Relaxed structures from a DFT study of C on N's site in Ta3N5 (Cmcm)

They can include metastable forms and reference structures, such as a clean host or a free molecule. Learned potentials proposed many of the starting structures, and made any amorphous part.

A periodic cell (CN49Ta30, charge +5), relaxed in DD-RSH-CAM:
80
Lattice="0 -10.2616 0 0 0 10.2984 -9.6807 -5.1308 0" pbc="T T T"
Ta -9.679 -6.569 0.53
Ta -7.699 -11.673 0.574
Ta -3.862 -11.663 0.578
Ta -5.815 -6.531 0.577
Ta -1.978 -6.538 0.58
N -0.002 -7.199 0.694
N -3.898 -7.136 0.748
N -5.784 -12.27 0.752
N -7.822 -7.16 0.958
N -1.861 -2.022 0.959
N -7.716 -9.842 1.182
N -3.819 -9.823 1.201
N -5.872 -4.695 1.201
N -1.954 -4.707 1.182
N -0.007 -9.829 1.493
N -7.75 -12.635 2.567
Ta -7.439 -8.386 2.568
Ta -3.776 -8.337 2.571
Ta -0.004 -8.023 2.56
N -5.695 -7.739 2.565
N -1.937 -7.488 2.565
Ta -5.909 -3.207 2.568
Ta -2.237 -3.248 2.567
N -3.984 -2.618 2.567
C -0.001 -0.247 2.642
N -0.009 -9.776 3.775
N -3.806 -9.825 3.937
N -5.863 -4.697 3.937
N -7.711 -9.836 3.956
N -1.94 -4.7 3.953
N -7.817 -7.166 4.192
N -1.868 -2.031 4.196
N -5.787 -12.272 4.382
N -0.003 -7.158 4.423
N -3.897 -7.141 4.385
Ta -7.708 -11.664 4.56
Ta -3.869 -11.666 4.566
Ta -5.817 -6.534 4.563
Ta -1.973 -6.526 4.557
Ta -0.002 -1.44 4.618
Ta -7.75 -8.944 5.766
Ta -3.895 -8.911 5.755
Ta -5.784 -3.784 5.757
Ta -1.933 -3.811 5.767
N -7.727 -13.431 5.923
Ta -0.001 -8.822 5.851
N -5.844 -8.307 5.901
N -1.948 -8.302 5.926
N -9.68 -8.227 5.89
N -3.836 -3.171 5.894
N -9.68 -5.587 6.325
N -7.745 -10.762 6.384
N -3.857 -10.776 6.352
N -5.833 -5.648 6.352
N -1.957 -5.629 6.384
N -9.679 -13.043 7.708
N -5.763 -12.977 7.718
Ta -7.634 -12.288 7.714
N -7.781 -7.846 7.719
N -3.913 -7.847 7.717
Ta -5.853 -7.165 7.719
Ta -2.035 -7.158 7.715
Ta -9.671 -7.126 7.718
N -1.899 -2.712 7.72
Ta -3.811 -2.027 7.721
N -7.743 -10.76 9.049
N -1.943 -5.628 9.048
N -3.848 -10.778 9.084
N -9.676 -5.578 9.148
N -5.82 -5.65 9.082
N -7.719 -13.433 9.51
Ta -0.003 -8.787 9.507
N -5.847 -8.305 9.54
N -1.958 -8.305 9.508
N -3.835 -3.17 9.547
N 0 -3.09 9.558
Ta -7.753 -8.944 9.669
Ta -3.9 -8.912 9.677
Ta -5.784 -3.785 9.672
Ta -1.932 -3.813 9.666

A periodic cell (CN49Ta30, charge +4, net moment 1 μB), relaxed in DD-RSH-CAM:
80
Lattice="0 -10.2616 0 0 0 10.2984 -9.6807 -5.1308 0" pbc="T T T"
Ta -7.702 -11.672 0.578
Ta -3.858 -11.665 0.592
Ta -9.679 -6.6 0.578
Ta -5.822 -6.529 0.593
Ta -1.977 -6.538 0.583
N -0.002 -7.189 0.702
N -3.892 -7.146 0.748
N -5.79 -12.274 0.755
N -7.786 -7.153 0.899
N -1.893 -2.016 0.902
N -7.724 -9.839 1.187
N -3.834 -9.82 1.208
N -5.848 -4.689 1.209
N -1.958 -4.706 1.187
N 0 -9.82 1.466
N -7.744 -12.645 2.569
Ta -7.526 -8.365 2.569
Ta -3.818 -8.312 2.57
Ta -0.006 -8.017 2.562
N -5.74 -7.698 2.566
N -1.945 -7.501 2.566
Ta -5.871 -3.177 2.57
Ta -2.151 -3.227 2.569
N -3.94 -2.581 2.569
C 0 -0.229 2.618
N -0.005 -9.784 3.761
N -3.828 -9.821 3.931
N -5.84 -4.692 3.932
N -7.722 -9.834 3.953
N -1.946 -4.701 3.952
N -7.784 -7.154 4.244
N -1.899 -2.02 4.246
N -5.793 -12.276 4.382
N -0.004 -7.161 4.422
N -3.891 -7.149 4.386
Ta -3.863 -11.666 4.55
Ta -5.822 -6.533 4.549
Ta -7.71 -11.666 4.56
Ta -1.972 -6.53 4.558
Ta -0.001 -1.468 4.56
Ta -7.75 -8.937 5.765
Ta -3.896 -8.915 5.753
Ta -5.784 -3.786 5.753
Ta -1.933 -3.804 5.767
N -7.732 -13.436 5.923
Ta -0.001 -8.842 5.862
N -5.836 -8.313 5.909
N -1.944 -8.308 5.924
N -9.679 -8.239 5.887
N -3.844 -3.177 5.903
N -9.676 -5.608 6.299
N -7.743 -10.764 6.383
N -3.855 -10.776 6.35
N -5.831 -5.646 6.35
N -1.95 -5.631 6.383
N -9.679 -13.066 7.713
N -5.771 -12.968 7.721
Ta -7.641 -12.291 7.716
N -7.778 -7.843 7.72
N -3.904 -7.84 7.718
Ta -5.846 -7.164 7.718
Ta -2.024 -7.161 7.717
Ta -9.67 -7.119 7.716
N -1.901 -2.709 7.721
Ta -3.816 -2.024 7.72
N -7.744 -10.763 9.052
N -3.853 -10.777 9.086
N -5.821 -5.648 9.084
N -1.941 -5.631 9.05
N 0.001 -0.47 9.163
N -7.725 -13.439 9.515
Ta -0.002 -8.818 9.523
N -5.838 -8.311 9.532
N -1.952 -8.308 9.513
N -3.842 -3.175 9.539
N 0 -3.103 9.559
Ta -7.751 -8.937 9.671
Ta -3.9 -8.915 9.683
Ta -5.784 -3.789 9.678
Ta -1.935 -3.807 9.67

A periodic cell (CN49Ta30, charge +3), relaxed in DD-RSH-CAM:
80
Lattice="0 -10.2616 0 0 0 10.2984 -9.6807 -5.1308 0" pbc="T T T"
Ta -0.039 -1.313 0.521
Ta -7.68 -11.637 0.598
Ta -3.872 -11.634 0.612
Ta -1.922 -6.657 0.558
Ta -5.863 -6.517 0.666
N -9.638 -12.283 0.755
N -5.777 -12.276 0.771
N -3.899 -7.046 0.798
N -1.926 -2.135 0.803
N -7.873 -7.115 0.863
N -7.436 -9.817 1.132
N -3.84 -9.773 1.219
N -0.072 -9.781 1.233
N -5.86 -4.661 1.229
N -1.011 -4.673 1.549
C -0.033 -4.112 1.972
N -7.765 -12.683 2.586
Ta -7.832 -8.302 2.601
Ta -3.922 -8.243 2.576
Ta -0.02 -8.24 2.575
N -5.834 -7.614 2.567
N -1.943 -7.489 2.583
Ta -5.883 -3.138 2.584
N -3.934 -2.462 2.609
Ta -2.106 -3.045 2.754
N -7.831 -9.777 3.947
N -5.834 -4.635 3.944
N -3.889 -9.754 3.95
N -0.018 -9.736 3.954
N -2.139 -4.614 3.967
N -7.807 -7.08 4.297
N -1.89 -1.89 4.292
N -5.83 -12.208 4.386
N -3.907 -7.094 4.376
N -0.033 -7.088 4.398
Ta -7.773 -11.637 4.543
Ta -5.85 -6.495 4.51
Ta -1.987 -6.516 4.521
Ta -3.947 -11.579 4.562
Ta -9.657 -6.402 4.638
Ta -7.76 -8.887 5.771
Ta -3.908 -8.84 5.772
Ta -0.013 -8.803 5.778
Ta -5.814 -3.746 5.767
Ta -1.956 -3.748 5.788
N -7.757 -13.379 5.913
N -5.831 -8.252 5.894
N -1.963 -8.188 5.933
N -3.87 -3.1 5.918
N -0.024 -3.113 5.95
N -7.739 -10.715 6.368
N -3.91 -10.7 6.375
N -5.817 -5.591 6.355
N -1.918 -5.558 6.409
N -9.657 -5.548 6.397
N -5.819 -12.924 7.715
Ta -7.747 -12.246 7.721
Ta -3.943 -12.223 7.717
N -7.715 -7.784 7.699
N -3.866 -7.789 7.746
N -0.035 -7.798 7.747
Ta -9.583 -7.119 7.707
Ta -5.793 -7.087 7.725
Ta -1.951 -7.064 7.711
N -1.951 -2.667 7.731
N -7.794 -10.744 9.05
N -3.887 -10.719 9.098
N -5.832 -5.616 9.106
N -0.005 -0.443 9.081
N -1.979 -5.509 9.254
N -7.729 -13.414 9.512
N -9.642 -8.256 9.462
N -5.814 -8.255 9.544
Ta -1.919 -3.583 9.469
N -3.883 -3.127 9.527
N -1.947 -8.184 9.597
Ta -9.642 -13.957 9.693
Ta -7.719 -8.923 9.681
Ta -3.926 -8.874 9.699
Ta -5.803 -3.772 9.694

A periodic cell (CN49Ta30, charge +2, net moment 1 μB), relaxed in DD-RSH-CAM:
80
Lattice="0 -10.2616 0 0 0 10.2984 -9.6807 -5.1308 0" pbc="T T T"
Ta -9.412 -6.371 0.474
Ta -7.825 -11.58 0.596
Ta -5.732 -6.467 0.601
Ta -1.953 -6.531 0.648
N -5.873 -12.136 0.739
Ta -4.074 -11.664 0.669
N -7.624 -7.081 0.737
N -0.029 -7.087 0.75
N -3.864 -7.133 0.779
N -9.495 -14.835 1.159
N -3.893 -9.79 1.228
N -7.811 -9.738 1.183
N -5.808 -4.609 1.185
N -1.989 -4.621 1.151
N -1.24 -1.882 1.569
C -0.214 -2.459 2.328
N -7.76 -12.677 2.549
Ta -7.776 -8.21 2.532
N -3.929 -2.461 2.485
Ta -3.9 -8.285 2.584
Ta -0.006 -8.272 2.57
N -5.818 -7.582 2.577
N -1.941 -7.577 2.573
Ta -5.882 -3.163 2.6
Ta -2.144 -3.354 2.684
N -7.758 -9.775 3.906
N -3.876 -9.8 3.945
N -0.047 -9.801 3.907
N -5.82 -4.664 3.922
N -1.944 -4.737 4.017
N -7.827 -7.107 4.316
N -9.672 -12.268 4.391
N -5.809 -12.254 4.372
N -3.899 -7.132 4.389
N -1.988 -2.035 4.412
Ta -7.74 -11.62 4.515
Ta -5.847 -6.537 4.515
Ta -3.885 -11.63 4.578
Ta -1.948 -6.595 4.572
Ta -0.08 -1.37 4.584
Ta -9.654 -14.003 5.74
Ta -7.774 -8.902 5.725
Ta -3.905 -8.889 5.769
Ta -5.796 -3.778 5.761
Ta -1.958 -3.794 5.824
N -7.723 -13.415 5.926
N -5.839 -8.276 5.892
N -1.936 -8.309 5.907
N -3.878 -3.171 5.947
N -0.018 -3.162 5.936
N -7.737 -10.738 6.346
N -5.839 -5.625 6.347
N -0.023 -0.48 6.342
N -3.893 -10.749 6.382
N -1.969 -5.654 6.398
N -9.665 -12.953 7.704
Ta -7.716 -12.265 7.704
N -3.881 -7.85 7.702
N -7.749 -7.802 7.722
Ta -1.946 -7.184 7.693
Ta -9.667 -7.137 7.712
Ta -5.799 -7.143 7.704
N -1.94 -2.72 7.73
N -5.771 -12.95 7.754
Ta -3.845 -12.243 7.755
N -7.771 -10.715 9.05
N -9.66 -5.534 8.988
N -3.836 -10.747 9.103
N -5.734 -5.587 9.057
N -1.929 -5.638 9.051
N -7.716 -13.372 9.528
N -5.794 -8.279 9.515
N -1.941 -8.245 9.543
Ta -9.669 -13.938 9.628
Ta -7.729 -8.878 9.634
Ta -1.902 -3.856 9.578
Ta -5.797 -3.748 9.632
N -0.02 -3.085 9.552
Ta -3.87 -8.907 9.694
N -3.792 -3.086 9.668

A periodic cell (CN49Ta30, charge +1), relaxed in DD-RSH-CAM:
80
Lattice="0 -10.2616 0 0 0 10.2984 -9.6807 -5.1308 0" pbc="T T T"
Ta -9.475 -6.406 0.496
Ta -7.808 -11.57 0.598
Ta -5.751 -6.481 0.627
Ta -1.951 -6.543 0.636
N -5.849 -12.141 0.74
Ta -4.04 -11.671 0.684
N -0.022 -7.083 0.743
N -7.652 -7.069 0.756
N -3.865 -7.135 0.768
N -9.467 -14.833 1.153
N -3.916 -9.789 1.228
N -7.804 -9.746 1.182
N -5.808 -4.613 1.191
N -2.011 -4.645 1.152
N -1.333 -1.811 1.581
C -0.213 -2.47 2.324
N -7.757 -12.668 2.544
Ta -7.906 -8.175 2.546
N -3.934 -2.471 2.497
Ta -3.921 -8.275 2.578
Ta -0.002 -8.27 2.553
N -5.811 -7.553 2.575
N -1.939 -7.577 2.566
Ta -5.879 -3.157 2.595
Ta -2.131 -3.352 2.651
N -7.813 -9.769 3.912
N -3.879 -9.801 3.945
N -0.051 -9.796 3.904
N -5.82 -4.661 3.924
N -1.907 -4.731 4.01
N -7.811 -7.099 4.339
N -9.668 -12.266 4.385
N -5.808 -12.246 4.37
N -3.889 -7.134 4.391
N -1.984 -2.04 4.416
Ta -7.745 -11.612 4.514
Ta -5.84 -6.545 4.499
Ta -3.88 -11.634 4.575
Ta -1.938 -6.591 4.562
Ta -0.076 -1.373 4.551
Ta -9.648 -14.015 5.739
Ta -7.773 -8.895 5.726
Ta -3.898 -8.892 5.766
Ta -5.793 -3.784 5.758
Ta -1.953 -3.791 5.813
N -7.718 -13.418 5.926
N -5.832 -8.277 5.89
N -1.928 -8.313 5.906
N -3.875 -3.172 5.943
N -0.017 -3.159 5.935
N -7.72 -10.735 6.345
N -9.671 -5.609 6.344
N -3.887 -10.751 6.384
N -1.975 -5.656 6.39
N -5.821 -5.624 6.351
N -9.659 -12.949 7.704
Ta -7.708 -12.269 7.707
N -3.877 -7.851 7.704
N -7.745 -7.791 7.723
Ta -1.935 -7.184 7.69
Ta -9.663 -7.131 7.706
Ta -5.796 -7.138 7.706
N -1.936 -2.726 7.73
N -5.763 -12.949 7.754
Ta -3.838 -12.249 7.76
N -7.748 -10.716 9.044
N -1.907 -5.639 9.044
N -0.037 -0.413 9
N -3.806 -10.753 9.109
N -5.743 -5.591 9.064
N -7.709 -13.38 9.522
N -5.797 -8.277 9.524
N -1.94 -8.255 9.539
N -0.013 -3.103 9.546
Ta -9.662 -13.951 9.638
Ta -1.893 -3.855 9.59
Ta -5.79 -3.754 9.639
Ta -7.727 -8.883 9.655
Ta -3.871 -8.909 9.696
N -3.79 -3.097 9.659

A periodic cell (CN49Ta30, net moment 1 μB), relaxed in DD-RSH-CAM:
80
Lattice="0 -10.2616 0 0 0 10.2984 -9.6807 -5.1308 0" pbc="T T T"
Ta -7.74 -11.633 0.611
Ta -3.876 -11.629 0.616
Ta -9.678 -6.522 0.621
Ta -5.798 -6.498 0.615
Ta -1.933 -6.501 0.611
N -7.733 -7.109 0.743
N -1.95 -1.98 0.741
N -5.816 -12.244 0.757
N -3.866 -7.112 0.756
N -0.002 -7.117 0.762
N -7.717 -9.785 1.209
N -3.879 -9.777 1.215
N -0.003 -9.786 1.207
N -1.968 -4.654 1.21
N -5.81 -4.647 1.215
N -7.752 -12.703 2.571
Ta -7.701 -8.269 2.567
Ta -0.011 -8.265 2.574
Ta -3.866 -8.249 2.57
N -1.935 -7.572 2.573
N -5.787 -7.529 2.568
Ta -5.835 -3.119 2.571
Ta -1.994 -3.138 2.568
N -3.9 -2.395 2.57
C -0.004 -2.441 2.567
N -9.675 -14.912 3.945
N -7.729 -9.785 3.931
N -3.866 -9.777 3.93
N -1.942 -4.652 3.932
N -5.809 -4.648 3.931
N -5.815 -12.242 4.382
N -7.737 -7.121 4.399
N -3.871 -7.111 4.382
N -0.002 -7.105 4.377
N -1.948 -1.985 4.398
Ta -7.748 -11.634 4.537
Ta -3.876 -11.63 4.529
Ta -5.803 -6.5 4.533
Ta -1.933 -6.501 4.536
Ta -0.001 -1.386 4.525
Ta -9.68 -14.023 5.771
Ta -7.739 -8.886 5.766
Ta -3.869 -8.891 5.765
Ta -5.812 -3.76 5.764
Ta -1.942 -3.755 5.771
N -7.744 -13.413 5.919
N -9.677 -8.277 5.917
N -5.799 -8.284 5.921
N -1.929 -8.277 5.918
N -3.874 -3.152 5.919
N -7.749 -10.74 6.364
N -3.88 -10.739 6.365
N -5.805 -5.608 6.365
N -1.94 -5.608 6.365
N -0.006 -0.474 6.396
N -9.675 -12.948 7.726
N -5.807 -12.949 7.722
Ta -7.734 -12.268 7.725
Ta -3.866 -12.269 7.723
N -7.737 -7.829 7.721
N -3.865 -7.818 7.722
Ta -9.667 -7.148 7.721
Ta -5.789 -7.139 7.724
Ta -1.921 -7.138 7.725
N -1.935 -2.699 7.721
N -7.744 -10.74 9.077
N -3.873 -10.737 9.076
N -9.674 -5.612 9.067
N -5.798 -5.607 9.076
N -1.924 -5.609 9.078
N -7.745 -13.411 9.528
N -9.679 -8.282 9.532
N -5.801 -8.282 9.525
N -1.932 -8.284 9.526
N -3.876 -3.152 9.524
Ta -7.742 -8.885 9.672
Ta -3.872 -8.887 9.676
Ta -0.003 -8.879 9.688
Ta -5.813 -3.756 9.675
Ta -1.944 -3.752 9.673

A periodic cell (CN49Ta30, charge -1), relaxed in DD-RSH-CAM:
80
Lattice="0 -10.2616 0 0 0 10.2984 -9.6807 -5.1308 0" pbc="T T T"
Ta -7.747 -11.627 0.611
Ta -3.875 -11.632 0.622
Ta -5.795 -6.501 0.622
Ta -1.924 -6.501 0.613
N -7.723 -7.11 0.736
Ta -9.679 -6.537 0.664
N -1.961 -1.98 0.735
N -5.82 -12.244 0.755
N -3.863 -7.114 0.754
N 0 -7.104 0.765
N -7.744 -9.781 1.212
N -3.881 -9.777 1.217
N -0.005 -9.782 1.217
N -1.954 -4.652 1.21
N -5.808 -4.646 1.217
N -7.75 -12.701 2.572
Ta -0.01 -8.26 2.572
Ta -7.75 -8.244 2.568
Ta -3.876 -8.246 2.571
N -1.937 -7.568 2.57
N -5.785 -7.521 2.571
Ta -5.826 -3.115 2.571
Ta -1.956 -3.117 2.574
N -3.901 -2.386 2.571
C -0.007 -2.432 2.574
N -9.678 -14.914 3.93
N -7.734 -9.781 3.935
N -3.875 -9.777 3.929
N -1.95 -4.651 3.935
N -5.801 -4.646 3.929
N -5.82 -12.244 4.387
N -7.724 -7.109 4.405
N -3.864 -7.115 4.388
N -0.002 -7.104 4.376
N -1.96 -1.982 4.409
Ta -7.748 -11.628 4.534
Ta -3.878 -11.631 4.526
Ta -9.679 -6.537 4.486
Ta -5.799 -6.501 4.525
Ta -1.929 -6.496 4.534
Ta -7.742 -8.886 5.762
Ta -3.867 -8.888 5.764
Ta -0.001 -8.915 5.758
Ta -5.814 -3.759 5.765
Ta -1.94 -3.753 5.768
N -7.747 -13.417 5.918
N -9.677 -8.289 5.91
N -5.798 -8.282 5.922
N -1.928 -8.288 5.918
N -3.878 -3.153 5.923
N -7.745 -10.741 6.366
N -3.883 -10.738 6.365
N -5.801 -5.608 6.366
N -1.932 -5.611 6.366
N 0 -0.484 6.371
N -5.81 -12.953 7.723
N -9.675 -12.945 7.72
Ta -7.74 -12.271 7.723
Ta -3.864 -12.269 7.724
N -7.737 -7.816 7.724
N -3.861 -7.82 7.723
Ta -9.666 -7.129 7.723
Ta -5.788 -7.139 7.723
Ta -1.911 -7.141 7.723
N -1.934 -2.686 7.72
N -7.737 -10.74 9.077
N -3.874 -10.739 9.076
N -9.674 -5.616 9.073
N -5.794 -5.608 9.076
N -1.927 -5.611 9.075
N -7.748 -13.42 9.527
N -9.679 -8.29 9.535
N -5.798 -8.284 9.524
N -1.928 -8.288 9.528
N -3.878 -3.153 9.523
Ta -7.746 -8.882 9.678
Ta -3.87 -8.889 9.676
Ta -0.002 -8.915 9.684
Ta -5.817 -3.759 9.675
Ta -1.942 -3.756 9.678
